Relaxed structures: HfFe6Ga6

One point defect at a time was put into HfFe6Ga6: Fe vacancy (site 2 of 2); Hf-on-Ga antisite (site 1 of 3); Ga vacancy (site 2 of 3). The perfect cell has 26 atoms. Its lattice was held, and the atoms relaxed.

A neutral Fe vacancy (site 2 of 2) in HfFe6Ga6 (Immm), 26-atom cell, spin-polarized, relaxed in r2SCAN:
25
Lattice="-2.4913 4.2189 -4.2776 2.4913 -4.2189 -4.2776 -7.4739 -4.2189 4.2776" pbc="T T T"
Fe -4.974 -2.232 -4.272
Fe 0 -2.175 -4.281
Ga -2.489 -1.385 -4.274
Ga -2.493 1.385 -4.281
Hf -2.524 -4.158 -4.208
Ga -5.005 -0.047 -2.89
Ga 0.016 -4.225 -2.763
Ga -5.037 -4.157 -2.664
Fe -6.232 -6.307 -2.159
Fe -3.735 -2.115 -2.136
Fe -1.246 -2.109 -2.139
Fe -6.224 2.088 -2.119
Fe -3.737 2.109 -2.139
Ga -7.42 -0.062 -1.613
Ga -2.507 0.006 -1.515
Ga -7.452 -4.172 -1.388
Ga -2.511 -4.227 -1.302
Hf 0.033 -0.061 -0.069
Ga -4.957 -5.702 0.046
Ga -5.008 -2.736 -0.046
Fe -7.482 -1.987 -0.006
Fe -2.491 -2.044 0.003
Ga -7.454 -4.211 1.302
Fe -6.23 -6.323 2.136
Fe -6.228 -2.109 2.139

A neutral Fe vacancy (site 2 of 2) in HfFe6Ga6 (Immm), 26-atom cell, spin-polarized, relaxed in PBEsol:
25
Lattice="-2.4547 4.1231 -4.222 2.4547 -4.1231 -4.222 -7.364 -4.1231 4.222" pbc="T T T"
Fe -1.246 2.072 -6.307
Hf -2.443 -4.009 -4.159
Fe -4.886 -2.14 -4.222
Fe -0.001 -2.129 -4.233
Ga -2.444 -1.302 -4.234
Ga -2.465 1.302 -4.21
Ga -4.953 -0.064 -2.849
Ga -4.945 -4.065 -2.698
Ga 0.013 -4.126 -2.717
Fe -6.134 -6.148 -2.122
Fe -3.664 -2.072 -2.137
Fe -1.227 -2.062 -2.111
Fe -6.14 2.024 -2.1
Fe -3.682 2.062 -2.111
Ga -7.328 -0.058 -1.524
Ga -2.468 0.003 -1.505
Ga -7.32 -4.059 -1.373
Ga -2.493 -4.131 -1.3
Ga -4.947 -2.636 -0.068
Hf -0.011 -0.114 -0.063
Fe -7.388 -1.983 0
Fe -2.454 -1.994 0.011
Ga -4.871 -5.61 0.068
Ga -7.326 -4.116 1.3
Fe -6.137 -2.062 2.111

A neutral Hf-on-Ga antisite (site 1 of 3) in HfFe6Ga6 (Immm), 26-atom cell, spin-polarized, relaxed in r2SCAN:
26
Lattice="-2.4913 4.2189 -4.2776 2.4913 -4.2189 -4.2776 -7.4739 -4.2189 4.2776" pbc="T T T"
Fe -1.231 2.045 -6.43
Ga -0.029 -0.079 -5.65
Hf -2.444 -4.002 -4.278
Fe 0.009 -2.255 -4.278
Fe -4.985 -2.237 -4.278
Ga -2.491 -1.305 -4.278
Ga -2.493 1.519 -4.278
Ga -4.957 -0.072 -2.903
Ga -0.029 -0.079 -2.905
Ga -4.973 -4.302 -2.837
Ga -0.007 -4.282 -2.736
Fe -6.242 -2.203 -2.164
Fe -3.727 -2.194 -2.159
Fe -1.257 -2.168 -2.151
Fe -6.218 2.025 -2.119
Fe -1.231 2.045 -2.125
Fe -3.748 2.051 -2.127
Ga -2.499 -0.063 -1.542
Ga -2.466 -4.291 -1.375
Ga -7.464 -0.083 -1.441
Hf -5.032 -8.248 0
Hf -4.988 -5.118 0
Ga -4.98 -2.437 0
Fe -7.48 -2.149 0
Fe -2.481 -2.104 0
Fe -6.242 -2.203 2.164

A neutral Hf-on-Ga antisite (site 1 of 3) in HfFe6Ga6 (Immm), 26-atom cell, spin-polarized, relaxed in PBEsol:
26
Lattice="-2.4547 4.1231 -4.222 2.4547 -4.1231 -4.222 -7.364 -4.1231 4.222" pbc="T T T"
Fe -1.223 1.999 -6.354
Ga -0.023 -0.068 -5.578
Hf -2.419 -3.833 -4.222
Fe -4.902 -2.196 -4.222
Fe -0.004 -2.193 -4.222
Ga -2.459 -1.2 -4.222
Ga -2.456 1.451 -4.222
Ga -4.883 -0.069 -2.864
Ga -0.023 -0.068 -2.866
Ga -4.902 -4.211 -2.786
Ga -0.008 -4.191 -2.722
Fe -6.141 -2.155 -2.138
Fe -3.678 -2.148 -2.132
Fe -1.233 -2.119 -2.131
Fe -6.133 1.975 -2.09
Fe -3.688 2.004 -2.091
Fe -1.223 1.999 -2.09
Ga -2.463 -0.068 -1.5
Ga -2.429 -4.192 -1.358
Ga -7.356 -0.088 -1.436
Hf -4.945 -8.101 0
Hf -4.904 -5.084 0
Ga -4.911 -2.364 0
Fe -7.365 -2.092 0
Fe -2.454 -2.064 0
Fe -6.141 -2.155 2.138

A neutral Ga vacancy (site 2 of 3) in HfFe6Ga6 (Immm), 26-atom cell, spin-polarized, relaxed in r2SCAN:
25
Lattice="-2.4913 4.2189 -4.2776 2.4913 -4.2189 -4.2776 -7.4739 -4.2189 4.2776" pbc="T T T"
Hf 0 0 -8.542
Fe -1.236 -2.083 -6.427
Fe -1.242 2.07 -6.42
Hf -2.491 -4.219 -4.266
Fe -4.981 -2.179 -4.279
Fe 0 -2.194 -4.262
Ga -2.465 -1.41 -4.292
Ga -2.468 1.411 -4.278
Ga 0 0 -3.012
Ga -4.983 0 -2.933
Ga -5.013 -4.206 -2.697
Ga 0.031 -4.231 -2.697
Fe -6.232 -6.289 -2.143
Fe -6.237 -2.136 -2.15
Fe -3.734 -2.099 -2.148
Fe -1.239 -2.102 -2.14
Ga -7.479 -0.014 -1.518
Ga -2.486 0.014 -1.518
Ga -2.491 -4.219 -1.355
Ga -5.006 -5.63 0
Ga -5.009 -2.809 -0.014
Fe -7.474 -2.025 0.015
Fe -2.493 -2.04 -0.001
Fe -6.235 -2.117 2.138
Fe -3.74 -2.12 2.129

A neutral Ga vacancy (site 2 of 3) in HfFe6Ga6 (Immm), 26-atom cell, spin-polarized, relaxed in PBEsol:
25
Lattice="-2.4547 4.1231 -4.222 2.4547 -4.1231 -4.222 -7.364 -4.1231 4.222" pbc="T T T"
Hf -2.455 -4.123 -4.17
Fe 0.011 -2.206 -4.231
Fe -4.917 -2.126 -4.209
Ga -2.414 -1.383 -4.238
Ga -2.417 1.375 -4.243
Ga 0 0 -3.063
Ga -4.909 0 -2.87
Ga -5.004 -4.112 -2.626
Ga 0.095 -4.134 -2.626
Fe -1.227 -6.172 -2.116
Fe -3.683 -2.074 -2.116
Fe -1.213 -2.068 -2.119
Fe -6.171 -2.034 -2.105
Fe -3.648 2.034 -2.105
Fe -1.242 2.025 -2.109
Ga -7.367 0.038 -1.507
Ga -2.452 -0.038 -1.507
Ga -2.455 -4.123 -1.316
Ga -4.947 -5.498 -0.021
Ga -4.95 -2.74 -0.016
Fe -2.447 -1.997 0.013
Fe -7.375 -1.917 -0.009
Hf 0 0 -0.015
Fe -6.122 -6.148 2.113
Fe -6.151 -2.056 2.103
